Crystal record: Ru2AsO (Pmm2)

This crystal was derived from Ru2PS (Pmm2; itself made from TaS by substitution) by replacing P by As, then replacing S by O.

How was it computed?
We optimised the atoms and lattice with plane-wave LDA in our DFT code, keeping the symmetry.

Computing times, on virtual CPUs of a shared Intel Xeon (Granite Rapids) server
Method | k-points | One run
LDA (our DFT code) | 10×12×6 | 60 s on 1 CPU
One run is the wall time to compute the 4-atom cell from scratch, at fixed geometry with those k-points, plus any analysis of its bands, orbitals and charges, which differs between methods.

The cell's proportions changed by 36% as it relaxed. A machine-learned potential finds that this structure, once disturbed, distorts and gains at least 279 meV per atom. The density of states is a broadened average over interpolated bands, and can be 20% or more from the value at the Fermi level itself. The Fermi velocity is from interpolated bands, which at times puts it 10 to 20% too low.

Where are the atoms?
data_Ru2AsO
_symmetry_space_group_name_H-M 'Pmm2'
_symmetry_Int_Tables_number 25
_cell_length_a 2.815
_cell_length_b 3.105
_cell_length_c 5.72
_cell_angle_alpha 90
_cell_angle_beta 90
_cell_angle_gamma 90
loop_
_atom_site_label
_atom_site_fract_x
_atom_site_fract_y
_atom_site_fract_z
As1 0 0.5 0.0192
O1 0.5 0.5 0.456
Ru1 0 0 0.3892
Ru2 0.5 0 0.8023

What does the calculation predict?
Formation energy (eV/atom): LDA gives 0.043
Volume per atom (Å³): LDA gives 12.50
Density of states at E_F (states/eV per atom): LDA gives 1.13
Highest phonon at Γ (cm⁻¹): LDA gives 307
Mean Fermi velocity (10⁵ m/s): LDA gives 2.2

It has no band gap in LDA, and the states at the Fermi level are mainly Ru d. Local-orbital PBEsol in the program CP2K has no result, as it relaxes the crystal to another structure. r2SCAN in our DFT code has no result, as it relaxes the crystal to another structure.

What is known of its stability?
At 0 K, LDA finds it unstable, with imaginary vibration at the zone centre (down to 135i cm⁻¹). In LDA it is unstable against its elements.